Crystal record: Fe3NiO4 (Pm-3m)

This crystal was modelled from FeO (Fm-3m) by replacing 25% of the Fe by Ni in an ordered pattern.

Method
PBE: plane-wave DFT (VASP), gave the structure
PET-OMat-S: machine-learned potential, relaxed for itself

Computing times, on virtual CPUs of a shared server
Method | k-points | One run
PBE (VASP) | 9×9×9 | 3.3 min on 1 CPU
PET-OMat-S | n/a | under 1 s on 1 CPU
One run is the wall time to compute the 8-atom cell from scratch, at fixed geometry with those k-points, plus any analysis of its bands, orbitals and charges, which differs between methods.

The density of states is a broadened average over interpolated bands, and can be 20% or more from the value at the Fermi level itself. PBE often misses the gap of magnetic compounds like this one. Bulk Fe3NiO4 was computed with parallel spins. At its relaxed geometry under PBE, one antiparallel start ends within 15 meV per magnetic atom, so the true order is left open.

Structure
The crystal is cubic, Pm-3m (No. 221), with a = 4.293 Å. Its sites are O 1b (1/2, 1/2, 1/2), 3d (0, 0, 1/2); Ni 1a (0, 0, 0); Fe 3c (0, 1/2, 1/2).

Properties
Property | PBE | PET-OMat-S
Formation energy (eV/atom) | −0.791 | n/a
Spin moment per atom (μB) | 1.75 | n/a
Volume per atom (Å³) | 9.89 | 10.35
Bulk modulus (GPa) | n/a | 148
Density of states within 0.4 eV of E_F (states/eV per atom) | 0.85 | n/a

It has no band gap in PBE, and the states at the Fermi level are mainly Fe d and Ni d.

Stability
At 0 K, PET-OMat-S finds it unstable, with imaginary vibration in a supercell of 64 atoms (down to 207i cm⁻¹).